Trigonal Li2Ni3Si from first principles

Li2Ni3Si was modelled from Mg2Ni3Si (R-3m) by replacing Mg by Li.

Method
r2SCAN: meta-GGA DFT (our DFT code), gave the structure
HSE06: hybrid DFT (our DFT code), relaxed for itself
PBEsol: plane-wave DFT (our DFT code), relaxed for itself

Computing times, on virtual CPUs of a shared AMD EPYC server
Method | k-points | One run
r2SCAN (our DFT code) | 9×9×9 | 27 s on 1 CPU
PBEsol (our DFT code) | 9×9×9 | 22 s on 1 CPU
r2SCAN+rVV10 (our DFT code) | 9×9×9 | 24 s on 1 CPU
mBEEF (VASP) | 9×9×9 | not given
HSE06 (our DFT code) | 7×7×7 | 45 s on 2 CPUs
RPA@r2SCAN (VASP) | n/a | not given
PBEsol+DMFT (w2dynamics) | 12×12×12 | not given
One run is the wall time to compute the 6-atom cell from scratch, at fixed geometry with those k-points, plus any analysis of its bands, orbitals and charges, which differs between methods. The RPA's time for a cell covers about twenty starts of its program, on the primitive cell and several k-meshes, which count as one run. DMFT's k-points and times are for primitive cells, which can have fewer atoms, and one run covers its bands and all the iterations of its loop.

The properties listed below are for a state with no moment on Ni. HSE06 tends to make a metal's bands too wide and its moments too large, so a GGA is often nearer to measurement. The density of states is a broadened average over interpolated bands, and can be 20% or more from the value at the Fermi level itself.

Properties
Formation energy (eV/atom): r2SCAN gives −0.291, HSE06 gives −0.288, PBEsol gives −0.321
Volume per atom (Å³): r2SCAN gives 12.10, HSE06 gives 12.16, PBEsol gives 12.00
Bulk modulus (GPa): HSE06 gives 115, PBEsol gives 122
Density of states at E_F (states/eV per atom): r2SCAN gives 0.43, HSE06 gives 0.27, PBEsol gives 0.46
Shear modulus (GPa): HSE06 gives 61, PBEsol gives 66
Debye temperature from elasticity (K): HSE06 gives 505, PBEsol gives 526

It has no band gap in r2SCAN, and the states at the Fermi level are mainly Ni d. It has none in HSE06 either. Dynamical mean-field theory (PBEsol+DMFT in w2dynamics; U = 8.5 eV and J = 0.93 eV on Ni d) describes the paramagnet at 600 K. Such results depend on U and J. The paramagnet is a Fermi liquid. It has a mass enhancement of 1.4 and no large unscreened d moment.

Stability
At 0 K, r2SCAN finds no imaginary vibration at the zone centre. The RPA's numerical error is about 5 meV per atom in a crystal with a clear gap and 15 in one without, or at times three times that, so it doesn't resolve smaller differences. Its formation energies count from magnetic elements whose own energies can be 0.1 to 0.2 eV per atom off. In RPA@r2SCAN (VASP), at the r2SCAN geometry, this crystal's formation energy from the elements is −0.252 eV/atom.

Structure
The crystal is trigonal (R-3m). Its primitive cell in extended XYZ format, in Å:
6
Lattice="2.3974 1.3842 3.6466 -2.3974 1.3842 3.6466 0 -2.7683 3.6466" pbc="T T T"
Li 0 0 4.14
Li 0 0 6.8
Si 0 0 0
Ni 0 -1.384 1.823
Ni 1.199 0.692 1.823
Ni -1.199 0.692 1.823